Relaxed structures from a DFT study of Cl on Sb's site in GaSb (F-43m)

They can include metastable forms and reference structures, such as a clean host or a free molecule. Learned potentials proposed many of the starting structures, and made any amorphous part.

A periodic cell (ClGa27Sb26, charge +2), relaxed in r2SCAN+rVV10:
54
Lattice="9.157 0 -9.157 0 9.157 -9.157 9.157 9.157 0" pbc="T T T"
Cl 10.693 10.343 -16.859
Sb 13.776 13.766 -16.726
Sb 16.801 16.788 -16.749
Sb 10.641 7.622 -13.741
Sb 7.608 10.651 -13.71
Sb 13.736 10.713 -13.743
Sb 16.787 13.742 -13.73
Sb 10.744 13.779 -13.686
Sb 13.747 16.806 -13.726
Ga 6.115 6.117 -12.212
Ga 9.178 9.169 -12.183
Ga 12.219 12.193 -12.176
Sb 10.626 4.598 -10.721
Sb 7.631 7.645 -10.687
Sb 13.731 7.633 -10.678
Sb 4.596 10.647 -10.705
Sb 10.691 10.687 -10.667
Sb 16.803 10.703 -10.671
Sb 7.633 13.734 -10.672
Sb 13.75 13.748 -10.695
Sb 10.725 16.779 -10.685
Ga 9.16 6.136 -9.155
Ga 12.21 9.146 -9.157
Ga 9.156 12.205 -9.158
Ga 15.23 12.185 -9.168
Ga 12.201 15.221 -9.159
Ga 9.141 18.24 -9.189
Ga 6.132 9.166 -9.146
Sb 7.581 4.612 -7.689
Sb 4.579 7.615 -7.684
Sb 10.682 7.635 -7.632
Sb 7.644 10.684 -7.63
Sb 13.722 10.681 -7.638
Sb 10.682 13.72 -7.636
Ga 6.08 6.123 -6.086
Ga 12.214 6.151 -6.101
Ga 9.158 9.151 -6.111
Ga 15.243 9.167 -6.122
Ga 6.144 12.192 -6.1
Ga 12.209 12.203 -6.112
Ga 9.165 15.226 -6.114
Ga 3.126 9.049 -6.044
Ga 8.912 3.332 -5.853
Sb 4.559 4.577 -4.587
Sb 7.634 7.636 -4.59
Sb 10.679 10.685 -4.6
Ga 3.064 6.121 -3.061
Ga 12.193 9.168 -3.081
Ga 9.153 12.186 -3.086
Ga 6.096 3.086 -3.049
Ga 9.135 6.127 -3.03
Ga 6.109 9.131 -3.05
Ga 3.265 3.279 -0.205
Ga 6.123 6.126 -0.009

A periodic cell (ClGa27Sb26), relaxed in r2SCAN+rVV10:
54
Lattice="9.157 0 -9.157 0 9.157 -9.157 9.157 9.157 0" pbc="T T T"
Ga 11.968 11.976 -18.092
Sb 13.672 13.704 -16.901
Sb 16.738 16.713 -16.761
Cl 10.27 10.191 -16.428
Ga 15.231 12.271 -15.324
Sb 13.722 10.726 -13.769
Sb 10.729 13.764 -13.754
Sb 10.653 7.575 -13.713
Sb 7.634 10.67 -13.742
Sb 16.778 13.703 -13.723
Sb 13.737 16.794 -13.733
Ga 9.219 3.117 -12.165
Ga 6.118 6.11 -12.22
Ga 3.124 9.214 -12.187
Ga 9.168 9.16 -12.21
Ga 15.266 9.175 -12.211
Ga 12.2 12.21 -12.2
Sb 7.632 7.646 -10.695
Sb 13.738 7.641 -10.698
Sb 10.683 10.682 -10.679
Sb 16.819 10.723 -10.664
Sb 7.652 13.739 -10.711
Sb 13.742 13.741 -10.69
Sb 10.74 16.821 -10.674
Sb 10.793 4.567 -10.622
Sb 4.545 10.803 -10.637
Ga 9.207 6.124 -9.214
Ga 12.209 9.147 -9.156
Ga 6.1 9.218 -9.224
Ga 9.142 12.2 -9.161
Ga 9.051 18.176 -9.177
Ga 15.25 12.207 -9.145
Ga 12.201 15.234 -9.148
Sb 7.649 4.61 -7.687
Sb 4.584 7.659 -7.699
Sb 10.678 7.643 -7.624
Sb 7.619 10.688 -7.628
Sb 13.731 10.679 -7.628
Sb 10.682 13.708 -7.63
Ga 12.267 6.112 -6.157
Ga 3.054 3.039 -6.087
Ga 6.106 6.133 -6.129
Ga 9.166 9.182 -6.096
Ga 15.255 9.15 -6.107
Ga 9.147 15.207 -6.099
Ga 9.055 3.154 -6.015
Ga 3.095 9.019 -6.013
Sb 4.6 4.589 -4.61
Sb 7.634 7.644 -4.583
Sb 10.687 10.692 -4.548
Ga 6.109 3.061 -3.07
Ga 3.078 6.087 -3.063
Ga 9.178 6.134 -3.048
Ga 6.094 6.077 -0.04

A periodic cell (ClGa27Sb26, atomic moments summing to 1.1 μB), relaxed in r2SCAN+rVV10:
54
Lattice="9.157 0 -9.157 0 9.157 -9.157 9.157 9.157 0" pbc="T T T"
Cl 10.637 11.477 -16.817
Sb 13.791 13.756 -16.723
Sb 16.8 16.755 -16.738
Ga 15.247 18.28 -15.256
Ga 18.268 15.176 -15.218
Ga 12.215 15.269 -15.243
Sb 10.635 7.603 -13.758
Sb 13.653 10.548 -13.806
Sb 7.638 10.664 -13.753
Sb 16.76 13.635 -13.704
Sb 10.735 13.751 -13.669
Sb 13.746 16.77 -13.701
Ga 9.15 9.127 -12.206
Ga 15.268 9.158 -12.192
Ga 12.229 12.104 -12.23
Ga 6.093 12.193 -12.204
Ga 15.254 15.191 -12.201
Ga 9.148 15.26 -12.174
Ga 12.19 18.276 -12.196
Sb 10.62 4.609 -10.748
Sb 7.597 7.618 -10.701
Sb 13.733 7.612 -10.683
Sb 4.549 10.66 -10.66
Sb 10.668 10.65 -10.674
Sb 13.751 13.631 -10.698
Sb 7.626 13.713 -10.671
Sb 16.875 10.548 -10.581
Sb 10.71 16.748 -10.648
Ga 12.308 3.281 -9.263
Ga 9.136 6.116 -9.166
Ga 12.201 9.121 -9.152
Ga 15.284 12.102 -9.173
Ga 12.242 15.173 -9.187
Ga 6.127 15.268 -9.154
Ga 6.093 9.127 -9.144
Ga 9.153 12.184 -9.142
Ga 0.219 9.133 -8.918
Sb 7.551 4.609 -7.684
Sb 4.541 7.602 -7.661
Sb 10.672 7.605 -7.623
Sb 13.719 10.65 -7.619
Sb 7.624 10.652 -7.627
Sb 10.674 13.719 -7.625
Ga 2.848 9.136 -6.294
Ga 6.061 6.117 -6.095
Ga 9.142 9.12 -6.093
Ga 6.07 12.109 -6.068
Ga 12.19 12.183 -6.101
Ga 9.04 3.277 -6.002
Sb 4.561 4.559 -4.582
Sb 7.619 7.606 -4.564
Sb 10.675 10.647 -4.574
Ga 3.049 6.119 -3.083
Ga 9.125 12.105 -3.012

A periodic cell (ClGa27Sb26, charge -2), relaxed in r2SCAN+rVV10:
54
Lattice="9.157 0 -9.157 0 9.157 -9.157 9.157 9.157 0" pbc="T T T"
Ga 15.351 15.353 -18.301
Ga 9.724 9.388 -17.759
Sb 13.867 13.787 -16.772
Sb 16.911 16.826 -16.78
Cl 10.759 12.18 -16.72
Ga 11.612 9.375 -15.849
Ga 12.212 15.203 -15.263
Ga 15.27 18.229 -15.283
Ga 18.253 15.176 -15.196
Sb 13.491 10.419 -13.979
Sb 10.686 7.651 -13.843
Sb 7.625 10.621 -13.722
Sb 16.752 13.565 -13.715
Sb 13.75 16.718 -13.725
Sb 10.703 13.784 -13.609
Ga 12.193 6.165 -12.279
Ga 12.237 12.051 -12.301
Ga 9.175 9.052 -12.215
Ga 15.246 9.327 -12.228
Ga 6.115 12.208 -12.204
Ga 15.257 15.135 -12.213
Ga 12.196 18.227 -12.199
Ga 9.176 15.348 -12.122
Sb 10.654 4.595 -10.801
Sb 7.617 7.543 -10.695
Sb 13.771 7.635 -10.728
Sb 4.599 10.622 -10.689
Sb 10.667 10.63 -10.69
Sb 13.757 13.564 -10.717
Sb 7.644 13.741 -10.671
Sb 10.699 16.817 -10.563
Sb 16.998 10.418 -10.478
Ga 9.162 6.033 -9.154
Ga 12.216 9.094 -9.174
Ga 15.338 12.044 -9.202
Ga 9.168 12.184 -9.151
Ga 12.282 15.178 -9.211
Ga 6.104 9.058 -9.134
Sb 7.516 4.596 -7.662
Sb 10.682 7.573 -7.634
Sb 4.471 7.662 -7.622
Sb 7.631 10.636 -7.644
Sb 13.729 10.631 -7.624
Sb 10.685 13.73 -7.63
Ga 6.039 6.169 -6.122
Ga 9.145 9.094 -6.097
Ga 6.011 12.051 -6.078
Ga 12.205 12.184 -6.109
Ga 8.976 3.306 -5.914
Sb 4.577 4.574 -4.584
Sb 10.695 10.628 -4.582
Sb 7.593 7.634 -4.541
Ga 9.114 12.046 -2.981
Ga 3.245 3.306 -0.182

A periodic cell (ClGa27Sb26, charge -4), relaxed in r2SCAN+rVV10:
54
Lattice="9.157 0 -9.157 0 9.157 -9.157 9.157 9.157 0" pbc="T T T"
Ga 15.29 15.347 -18.171
Ga 11.515 11.41 -17.56
Sb 13.562 13.604 -17.043
Sb 16.995 16.971 -16.892
Cl 9.673 10.633 -15.429
Ga 15.164 12.253 -15.374
Ga 9.164 6.16 -15.285
Ga 6.208 9.176 -15.308
Sb 13.647 10.541 -14.009
Sb 10.791 7.754 -13.928
Sb 16.834 13.656 -13.83
Sb 13.804 16.735 -13.845
Sb 10.722 13.803 -13.723
Sb 7.305 10.723 -13.407
Ga 12.258 12.098 -12.368
Ga 9.192 9.142 -12.328
Ga 15.246 9.291 -12.271
Ga 15.329 15.191 -12.304
Ga 12.086 6.147 -12.237
Ga 3.179 9.11 -12.249
Ga 9.2 15.322 -12.189
Ga 9.216 3.099 -12.149
Sb 7.729 7.549 -10.768
Sb 13.79 7.626 -10.756
Sb 13.805 13.615 -10.798
Sb 16.974 10.541 -10.662
Sb 10.696 10.68 -10.746
Sb 7.611 13.817 -10.657
Sb 10.779 16.78 -10.716
Sb 10.897 4.428 -10.545
Sb 4.345 10.652 -10.407
Ga 6.169 9.075 -9.268
Ga 12.331 15.202 -9.265
Ga 9.281 6.022 -9.221
Ga 12.254 9.136 -9.231
Ga 15.36 12.091 -9.249
Ga 9.176 12.234 -9.2
Ga 0.645 9.461 -8.962
Sb 7.654 4.542 -7.689
Sb 4.693 7.548 -7.697
Sb 10.69 7.657 -7.666
Sb 7.625 10.689 -7.7
Sb 13.758 10.68 -7.664
Sb 10.725 13.771 -7.679
Ga 2.863 9.353 -6.819
Ga 12.259 6.049 -6.243
Ga 3.08 3.074 -6.119
Ga 6.163 6.069 -6.133
Ga 9.175 9.208 -6.127
Ga 8.676 3.383 -5.592
Sb 4.571 4.625 -4.552
Sb 7.646 7.661 -4.598
Sb 10.739 10.687 -4.568
Ga 5.812 3.092 -2.733

A periodic cell (ClGa27Sb26, charge -3, atomic moments summing to 0.5 μB), relaxed in r2SCAN+rVV10:
54
Lattice="9.157 0 -9.157 0 9.157 -9.157 9.157 9.157 0" pbc="T T T"
Ga 15.252 15.289 -18.168
Sb 13.508 13.491 -17.05
Sb 16.959 16.975 -16.942
Cl 9.591 10.534 -15.616
Ga 15.215 12.305 -15.352
Ga 12.251 15.14 -15.405
Ga 9.187 6.239 -15.311
Ga 6.196 9.167 -15.321
Sb 10.818 7.806 -13.916
Sb 13.797 16.7 -13.885
Sb 13.765 10.664 -13.839
Sb 16.864 13.743 -13.838
Sb 10.706 13.756 -13.721
Sb 7.321 10.71 -13.435
Ga 9.207 9.17 -12.311
Ga 12.254 12.156 -12.265
Ga 15.332 15.232 -12.29
Ga 12.321 18.232 -12.315
Ga 9.225 3.153 -12.183
Ga 12.062 6.133 -12.212
Ga 15.26 9.192 -12.22
Ga 9.179 15.283 -12.19
Sb 7.776 7.54 -10.761
Sb 10.749 16.796 -10.751
Sb 13.758 7.592 -10.716
Sb 10.696 10.684 -10.703
Sb 16.878 10.664 -10.728
Sb 13.789 13.709 -10.749
Sb 7.609 13.79 -10.635
Sb 10.918 4.352 -10.488
Sb 4.438 10.569 -10.519
Ga 6.223 9.058 -9.257
Ga 9.289 5.984 -9.208
Ga 3.134 6.118 -9.226
Ga 12.239 9.127 -9.197
Ga 0.482 9.541 -9.163
Ga 9.179 12.23 -9.164
Ga 15.301 12.151 -9.215
Ga 2.515 11.082 -8.596
Sb 7.614 4.581 -7.662
Sb 4.675 7.618 -7.674
Sb 7.629 10.687 -7.671
Sb 13.742 10.682 -7.652
Sb 10.718 13.798 -7.667
Sb 10.691 7.62 -7.65
Ga 3.065 9.508 -6.585
Ga 3.059 3.074 -6.125
Ga 6.116 6.104 -6.105
Ga 9.182 9.191 -6.125
Ga 8.709 3.315 -5.655
Sb 4.532 4.629 -4.552
Sb 7.654 7.648 -4.589
Sb 10.724 10.689 -4.573
Ga 5.842 3.121 -2.782

A periodic cell (ClGa27Sb26, charge -1, atomic moments summing to 0.6 μB), relaxed in r2SCAN+rVV10:
54
Lattice="9.157 0 -9.157 0 9.157 -9.157 9.157 9.157 0" pbc="T T T"
Sb 13.681 13.588 -16.812
Sb 16.648 16.64 -16.783
Cl 9.437 10.445 -16.478
Ga 12.247 15.203 -15.291
Ga 9.234 6.181 -15.235
Ga 15.352 12.272 -15.224
Sb 10.855 7.858 -13.987
Sb 13.76 10.704 -13.81
Sb 10.684 13.716 -13.734
Sb 16.912 13.758 -13.702
Sb 13.725 16.743 -13.714
Sb 7.482 10.647 -13.616
Ga 12.046 6.104 -12.264
Ga 9.266 9.15 -12.323
Ga 6.174 6.103 -12.216
Ga 15.212 9.148 -12.247
Ga 3.122 9.176 -12.163
Ga 12.248 12.18 -12.227
Ga 9.187 15.296 -12.164
Ga 9.276 3.116 -12.109
Sb 7.829 7.555 -10.755
Sb 16.727 10.732 -10.756
Sb 13.688 7.588 -10.745
Sb 10.699 10.683 -10.693
Sb 7.648 13.729 -10.673
Sb 13.742 13.76 -10.711
Sb 4.622 10.644 -10.56
Sb 10.733 16.837 -10.595
Sb 10.933 4.335 -10.434
Ga 18.01 9.015 -9.262
Ga 9.305 5.995 -9.187
Ga 6.295 9.073 -9.248
Ga 12.215 9.121 -9.179
Ga 15.223 12.199 -9.163
Ga 3.128 6.12 -9.106
Ga 9.195 12.213 -9.137
Ga 2.97 11.519 -8.587
Sb 7.57 4.646 -7.691
Sb 4.689 7.694 -7.674
Sb 10.703 7.614 -7.613
Sb 7.671 10.684 -7.625
Sb 13.718 10.663 -7.637
Sb 10.718 13.756 -7.618
Ga 3.099 9.632 -6.647
Ga 3.071 3.047 -6.087
Ga 6.093 6.145 -6.082
Ga 15.222 9.12 -6.106
Ga 9.201 9.175 -6.086
Ga 8.802 3.215 -5.905
Sb 4.556 4.615 -4.563
Sb 7.66 7.646 -4.564
Sb 10.722 10.684 -4.532
Ga 6.008 3.082 -2.962
Ga 5.986 6.003 -0.045

A periodic cell (ClGa27Sb26, charge +1, atomic moments summing to 0.5 μB), relaxed in r2SCAN+rVV10:
54
Lattice="9.157 0 -9.157 0 9.157 -9.157 9.157 9.157 0" pbc="T T T"
Cl 10.65 10.416 -16.815
Sb 13.751 13.762 -16.761
Sb 16.789 16.777 -16.742
Sb 13.721 10.711 -13.754
Sb 10.64 7.624 -13.735
Sb 7.633 10.689 -13.734
Sb 16.784 13.733 -13.724
Sb 10.716 13.764 -13.719
Sb 13.748 16.805 -13.725
Ga 6.108 6.112 -12.209
Ga 9.154 9.179 -12.198
Ga 12.206 12.212 -12.197
Sb 10.662 4.604 -10.691
Sb 7.624 7.65 -10.693
Sb 13.731 7.642 -10.683
Sb 4.581 10.688 -10.684
Sb 10.689 10.687 -10.677
Sb 16.811 10.706 -10.662
Sb 7.636 13.74 -10.68
Sb 13.75 13.731 -10.69
Sb 10.727 16.777 -10.684
Ga 9.152 6.143 -9.164
Ga 6.118 9.179 -9.164
Ga 12.208 9.162 -9.153
Ga 9.154 12.205 -9.162
Ga 12.209 15.221 -9.158
Ga 9.141 18.235 -9.175
Ga 6.099 3.053 -9.147
Sb 7.625 4.602 -7.655
Sb 4.581 7.623 -7.68
Sb 10.686 7.641 -7.63
Sb 7.639 10.686 -7.629
Sb 13.733 10.685 -7.632
Sb 10.685 13.712 -7.633
Ga 6.098 0.02 -6.098
Ga 6.093 6.122 -6.094
Ga 12.221 6.143 -6.097
Ga 3.083 9.071 -6.078
Ga 9.162 9.161 -6.107
Ga 6.12 12.214 -6.112
Ga 12.211 12.2 -6.103
Ga 9.161 15.222 -6.106
Ga 9.096 3.148 -6.038
Sb 4.57 4.584 -4.591
Sb 7.631 7.641 -4.586
Sb 10.682 10.684 -4.581
Ga 3.06 0.017 -3.062
Ga 0.012 3.055 -3.059
Ga 6.101 3.089 -3.057
Ga 3.068 6.121 -3.064
Ga 6.108 9.155 -3.052
Ga 9.139 6.125 -3.046
Ga 3.115 3.143 -0.062
Ga 6.115 6.125 -0.02

A periodic cell (ClGa27Sb26, charge +2), relaxed in r2SCAN+rVV10:
54
Lattice="9.157 0 -9.157 0 9.157 -9.157 9.157 9.157 0" pbc="T T T"
Cl 10.817 10.394 -16.943
Sb 13.747 13.719 -16.729
Sb 16.798 16.77 -16.749
Sb 10.635 7.613 -13.752
Sb 7.582 10.631 -13.696
Sb 13.732 10.698 -13.733
Sb 16.779 13.73 -13.73
Sb 10.743 13.757 -13.67
Sb 13.746 16.774 -13.735
Ga 9.168 9.153 -12.188
Ga 12.21 12.168 -12.16
Ga 15.264 15.256 -12.209
Sb 10.628 4.562 -10.697
Sb 7.633 7.617 -10.694
Sb 13.723 7.613 -10.672
Sb 4.587 10.609 -10.696
Sb 10.68 10.657 -10.658
Sb 16.795 10.702 -10.671
Sb 7.628 13.708 -10.659
Sb 13.746 13.727 -10.689
Sb 10.731 16.749 -10.684
Ga 9.154 6.116 -9.155
Ga 15.215 12.166 -9.152
Ga 9.135 18.226 -9.215
Ga 6.138 9.138 -9.149
Ga 12.196 9.121 -9.149
Ga 9.147 12.176 -9.148
Ga 12.197 15.191 -9.147
Sb 7.569 4.595 -7.685
Sb 4.583 7.586 -7.684
Sb 10.674 7.61 -7.621
Sb 7.639 10.654 -7.618
Sb 13.704 10.657 -7.631
Sb 10.677 13.685 -7.627
Ga 6.076 6.108 -6.07
Ga 12.207 6.119 -6.101
Ga 3.123 9.054 -6.069
Ga 9.156 9.13 -6.098
Ga 15.232 9.148 -6.126
Ga 6.135 12.179 -6.097
Ga 12.202 12.181 -6.095
Ga 9.16 15.204 -6.115
Ga 8.888 3.331 -5.831
Sb 4.551 4.561 -4.577
Sb 7.632 7.616 -4.575
Sb 10.674 10.659 -4.586
Ga 3.052 6.103 -3.05
Ga 12.198 9.135 -3.086
Ga 9.15 12.183 -3.086
Ga 6.075 3.074 -3.03
Ga 9.123 6.102 -3.021
Ga 6.105 9.115 -3.038
Ga 3.165 3.133 -0.117
Ga 6.1 6.094 -0.006

A periodic cell (ClGa27Sb26, charge +1, atomic moments summing to 0.5 μB), relaxed in r2SCAN+rVV10:
54
Lattice="9.157 0 -9.157 0 9.157 -9.157 9.157 9.157 0" pbc="T T T"
Cl 10.791 10.623 -16.946
Sb 13.729 13.73 -16.799
Sb 16.807 16.792 -16.774
Sb 10.658 7.632 -13.755
Sb 13.755 10.725 -13.751
Sb 16.791 13.744 -13.765
Sb 13.748 16.779 -13.768
Sb 7.625 10.681 -13.742
Sb 10.697 13.746 -13.74
Ga 9.156 9.166 -12.215
Ga 12.205 12.209 -12.213
Ga 15.271 15.262 -12.235
Sb 10.662 4.582 -10.7
Sb 7.63 7.634 -10.711
Sb 13.741 7.635 -10.699
Sb 4.582 10.666 -10.715
Sb 10.691 10.678 -10.698
Sb 16.799 10.731 -10.709
Sb 7.638 13.731 -10.696
Sb 13.748 13.736 -10.713
Sb 10.736 16.78 -10.716
Ga 9.146 6.118 -9.175
Ga 12.212 9.148 -9.173
Ga 6.123 9.167 -9.188
Ga 9.162 12.196 -9.18
Ga 15.253 12.214 -9.166
Ga 12.216 15.227 -9.177
Sb 7.623 4.588 -7.657
Sb 4.585 7.628 -7.693
Sb 10.685 7.626 -7.654
Sb 7.642 10.677 -7.653
Sb 13.741 10.675 -7.657
Sb 10.695 13.714 -7.656
Ga 9.09 3.119 -6.051
Ga 6.092 6.115 -6.111
Ga 12.208 6.108 -6.124
Ga 3.146 9.076 -6.053
Ga 9.167 9.15 -6.13
Ga 15.261 9.165 -6.119
Ga 6.129 12.216 -6.144
Ga 12.223 12.194 -6.127
Ga 9.181 15.235 -6.134
Sb 4.571 4.579 -4.605
Sb 7.637 7.635 -4.607
Sb 10.689 10.679 -4.61
Ga 6.098 3.075 -3.069
Ga 3.069 6.105 -3.068
Ga 9.143 6.115 -3.061
Ga 6.12 9.142 -3.068
Ga 12.23 9.157 -3.105
Ga 9.176 12.219 -3.103
Ga 3.087 3.065 -0.075
Ga 9.113 9.084 -0.106
Ga 6.114 6.105 -0.029

A periodic cell (ClGa27Sb26), relaxed in r2SCAN+rVV10:
54
Lattice="9.157 0 -9.157 0 9.157 -9.157 9.157 9.157 0" pbc="T T T"
Cl 10.906 9.951 -16.943
Sb 13.735 13.772 -16.755
Sb 16.782 16.765 -16.728
Ga 9.391 12.143 -15.481
Ga 6.163 9.218 -15.211
Ga 12.225 15.304 -15.208
Sb 13.718 10.701 -13.756
Sb 7.741 10.81 -13.821
Sb 10.657 13.753 -13.767
Sb 10.65 7.611 -13.707
Sb 16.793 13.729 -13.72
Sb 13.776 16.838 -13.713
Ga 9.191 3.067 -12.187
Ga 6.122 6.117 -12.195
Ga 12.231 6.12 -12.194
Ga 3.083 9.187 -12.185
Ga 9.139 9.222 -12.239
Ga 15.285 9.179 -12.192
Ga 6.12 12.197 -12.219
Ga 12.191 12.247 -12.235
Ga 9.154 15.251 -12.212
Sb 10.667 4.632 -10.656
Sb 7.633 7.69 -10.702
Sb 13.749 7.658 -10.669
Sb 10.707 10.695 -10.699
Sb 7.631 13.736 -10.683
Sb 13.769 13.712 -10.692
Sb 10.737 16.735 -10.721
Sb 4.533 10.75 -10.623
Sb 16.84 10.715 -10.627
Ga 6.105 9.199 -9.17
Ga 9.17 12.198 -9.173
Ga 12.238 15.21 -9.159
Ga 6.12 15.266 -9.158
Ga 9.104 18.101 -9.247
Ga 6.158 3.094 -9.103
Ga 12.182 3.136 -9.116
Ga 9.126 6.163 -9.139
Ga 12.226 9.181 -9.14
Sb 4.648 7.576 -7.676
Sb 7.688 4.604 -7.575
Sb 10.702 7.655 -7.619
Sb 7.643 10.694 -7.628
Sb 13.775 10.695 -7.624
Sb 10.706 13.704 -7.633
Ga 3.082 3.04 -6.09
Ga 6.123 6.095 -6.08
Ga 9.17 9.167 -6.093
Ga 6.114 12.214 -6.112
Ga 9.185 15.209 -6.099
Ga 3.187 8.927 -6.025
Sb 4.582 4.585 -4.564
Sb 7.638 7.647 -4.569
Sb 10.695 10.693 -4.563

A periodic cell (ClGa27Sb26), relaxed in r2SCAN+rVV10:
54
Lattice="9.157 0 -9.157 0 9.157 -9.157 9.157 9.157 0" pbc="T T T"
Cl 10.571 10.648 -16.962
Sb 13.732 13.719 -16.795
Sb 16.803 16.781 -16.74
Ga 9.152 12.146 -15.253
Ga 12.211 15.241 -15.255
Ga 6.106 9.158 -15.231
Sb 10.68 7.654 -13.73
Sb 7.635 10.678 -13.704
Sb 13.743 10.702 -13.732
Sb 10.667 13.716 -13.746
Sb 16.8 13.734 -13.717
Sb 13.736 16.769 -13.732
Ga 9.188 3.068 -12.191
Ga 6.114 6.108 -12.197
Ga 3.076 9.156 -12.208
Ga 9.155 9.151 -12.178
Ga 12.212 12.227 -12.203
Ga 9.158 15.266 -12.199
Sb 10.719 4.577 -10.655
Sb 7.657 7.602 -10.658
Sb 13.747 7.63 -10.68
Sb 4.613 10.671 -10.684
Sb 10.699 10.682 -10.675
Sb 16.8 10.709 -10.668
Sb 7.639 13.737 -10.672
Sb 13.753 13.73 -10.672
Sb 10.722 16.774 -10.672
Ga 6.138 9.15 -9.156
Ga 3.083 12.173 -9.187
Ga 9.165 12.202 -9.155
Ga 6.12 15.27 -9.151
Ga 6.125 3.073 -9.122
Ga 3.071 6.085 -9.136
Ga 9.179 6.085 -9.125
Ga 12.222 9.155 -9.148
Sb 7.664 4.57 -7.582
Sb 10.7 7.632 -7.615
Sb 4.58 7.651 -7.638
Sb 7.645 10.683 -7.62
Sb 13.753 10.677 -7.622
Sb 10.695 13.719 -7.619
Ga 3.063 3.034 -6.095
Ga 0.027 6.086 -6.082
Ga 6.09 6.113 -6.095
Ga 3.06 9.157 -6.099
Ga 9.167 9.154 -6.093
Ga 6.12 12.223 -6.102
Sb 4.576 4.581 -4.578
Sb 7.632 7.629 -4.571
Sb 10.692 10.677 -4.563
Ga 6.107 3.076 -3.051
Ga 3.061 6.114 -3.06
Ga 6.12 9.159 -3.04
Ga 9.128 9.099 -0.033

A periodic cell (ClGa27Sb26, charge -1, atomic moments summing to 0.6 μB), relaxed in r2SCAN+rVV10:
54
Lattice="9.157 0 -9.157 0 9.157 -9.157 9.157 9.157 0" pbc="T T T"
Ga 15.338 15.324 -18.295
Sb 13.846 13.797 -16.715
Sb 16.885 16.767 -16.718
Ga 11.624 9.187 -15.841
Ga 18.262 15.124 -15.17
Ga 12.233 15.278 -15.235
Ga 15.293 18.263 -15.249
Sb 13.51 10.43 -13.961
Sb 10.653 7.627 -13.822
Sb 7.659 10.678 -13.736
Sb 16.756 13.554 -13.681
Sb 13.786 16.757 -13.686
Sb 10.751 13.794 -13.624
Ga 12.257 12.056 -12.291
Ga 9.178 9.104 -12.218
Ga 15.274 9.271 -12.196
Ga 6.12 12.214 -12.189
Ga 15.278 15.148 -12.188
Ga 12.222 18.255 -12.174
Ga 9.177 15.323 -12.131
Sb 10.646 4.665 -10.801
Sb 7.608 7.611 -10.701
Sb 13.77 7.637 -10.697
Sb 10.687 10.646 -10.683
Sb 4.572 10.677 -10.652
Sb 13.789 13.551 -10.709
Sb 7.657 13.735 -10.655
Sb 10.754 16.759 -10.579
Sb 17.023 10.433 -10.445
Ga 12.368 3.38 -9.306
Ga 9.153 6.113 -9.161
Ga 12.229 9.122 -9.156
Ga 15.367 12.054 -9.167
Ga 12.305 15.123 -9.198
Ga 6.095 9.11 -9.131
Ga 9.179 12.179 -9.138
Ga 0.59 9.15 -8.568
Cl 10.513 2.79 -7.798
Sb 7.512 4.667 -7.669
Sb 4.492 7.635 -7.653
Sb 10.691 7.611 -7.622
Sb 7.636 10.648 -7.624
Sb 13.753 10.641 -7.606
Sb 10.698 13.709 -7.612
Ga 6.032 6.181 -6.09
Ga 9.159 9.121 -6.081
Ga 6.024 12.055 -6.058
Ga 12.217 12.175 -6.086
Ga 9.002 3.38 -5.944
Sb 4.581 4.575 -4.574
Sb 7.618 7.635 -4.54
Sb 10.703 10.636 -4.549
Ga 3.064 6.181 -3.125
Ga 9.141 12.057 -2.944

A periodic cell (ClGa27Sb26, charge -1, atomic moments summing to 0.5 μB), relaxed in r2SCAN+rVV10:
54
Lattice="9.157 0 -9.157 0 9.157 -9.157 9.157 9.157 0" pbc="T T T"
Cl 10.661 11.984 -16.807
Sb 13.862 13.811 -16.736
Sb 16.894 16.773 -16.736
Ga 11.628 9.187 -15.844
Ga 15.297 18.258 -15.261
Ga 12.229 15.267 -15.246
Sb 13.501 10.432 -13.99
Sb 10.648 7.61 -13.831
Sb 7.657 10.675 -13.747
Sb 16.755 13.544 -13.701
Sb 13.783 16.751 -13.703
Sb 10.74 13.808 -13.616
Ga 12.245 12.051 -12.309
Ga 9.168 9.088 -12.232
Ga 15.26 9.265 -12.22
Ga 6.12 12.216 -12.204
Ga 15.273 15.136 -12.211
Ga 12.222 18.25 -12.184
Ga 9.171 15.334 -12.129
Sb 10.642 4.638 -10.811
Sb 7.609 7.584 -10.716
Sb 13.77 7.627 -10.712
Sb 10.684 10.629 -10.702
Sb 4.577 10.673 -10.67
Sb 13.783 13.544 -10.728
Sb 7.662 13.728 -10.667
Sb 10.749 16.766 -10.582
Sb 17.017 10.425 -10.463
Ga 9.156 6.091 -9.171
Ga 6.093 9.089 -9.157
Ga 12.228 9.11 -9.17
Ga 15.36 12.046 -9.188
Ga 9.177 12.161 -9.155
Ga 12.293 15.112 -9.218
Ga 6.198 15.33 -9.154
Ga 0.591 9.167 -8.578
Sb 7.511 4.646 -7.684
Sb 4.488 7.622 -7.675
Sb 10.69 7.598 -7.637
Sb 7.631 10.628 -7.647
Sb 13.755 10.628 -7.623
Sb 10.694 13.694 -7.628
Ga 6.03 6.172 -6.11
Ga 9.156 9.107 -6.097
Ga 6.024 12.05 -6.088
Ga 12.215 12.158 -6.105
Ga 9.1 15.116 -6.036
Ga 9.001 3.382 -5.944
Sb 4.577 4.564 -4.594
Sb 7.61 7.628 -4.554
Sb 10.701 10.622 -4.567
Ga 3.061 6.164 -3.132
Ga 9.134 12.044 -2.966
Ga 3.227 3.38 -0.163
